Trigonal CoRh3Bi4S4 from first principles

This crystal was built from RhAsS (P213) by replacing 25% of the Rh by Co in an ordered pattern, then replacing As by Bi.

How was it computed?
We optimised the atoms and lattice with plane-wave HSE06 in VASP, keeping the symmetry. For comparison we relaxed it with r2SCAN (VASP).

Computing times, on virtual CPUs of a shared Intel Xeon server
Method | k-points | One run
HSE06 (VASP) | 3×3×3 | 8.7 min on 16 CPUs
r2SCAN (VASP) | 5×5×5 | 3.3 min on 4 CPUs
rSCAN (VASP) | 5×5×5 | 8 min on 2 CPUs
TASK (VASP) | 5×5×5 | 25 min on 2 CPUs
LC-ωPBE (VASP) | 3×3×3 | 6.8 min on 16 CPUs
G0W0@r2SCAN (VASP) | 3×3×3 | 49 min on 16 CPUs
evGW@r2SCAN (VASP) | 2×2×2 | 11 min on 16 CPUs
One run is the wall time to compute the 12-atom cell from scratch, at fixed geometry with those k-points, plus any analysis of its bands, orbitals and charges, which differs between methods. Semilocal runs correct the energies, forces and stresses of HSE06 (VASP) for a coarse k-mesh, and a single run's time leaves them out.

The properties listed below are for a state with no moment on Co. Spin-orbit coupling is left out of the properties listed below, though the crystal holds Bi. The formation energy's elemental references include the S8 molecule. The HSE06 k-mesh is coarse, which can put its gap about 0.05 eV off.

Where are the atoms?
{"space_group": "R3 (No. 146, hexagonal axes)", "abc_angstrom": [8.606, 8.606, 10.572], "angles": [90, 90, 120], "sites": [["S", "3a", 0, 0, 0.8681], ["S", "9b", 0.0956, 0.4194, 0.0408], ["Bi", "3a", 0, 0, 0.6235], ["Bi", "9b", 0.2489, 0.2441, 0.1283], ["Co", "3a", 0, 0, 0.2736], ["Rh", "9b", 0.485, 0.0139, 0.2425]]}

What is known of its stability?
At 0 K, the machine-learned potential PET-OMat-S finds no imaginary vibration at the zone centre.

What does the calculation predict?
Band gap (eV): HSE06 gives 0.93, r2SCAN gives 0.46
Formation energy (eV/atom): HSE06 gives −0.478, r2SCAN gives −0.417
Volume per atom (Å³): HSE06 gives 18.84, r2SCAN gives 19.20

In HSE06 the gap is indirect. evGW@r2SCAN tends to overestimate gaps. The self-consistent evGW@r2SCAN in the program VASP gives a band gap of 0.92 eV. LC-ωPBE typically makes a semiconductor's gap 4.5 eV too wide. The hybrid LC-ωPBE in the program VASP disagrees on the band gap, giving 4.88 eV. PBEsol in the program VASP disagrees on the band gap, giving 0.20 eV.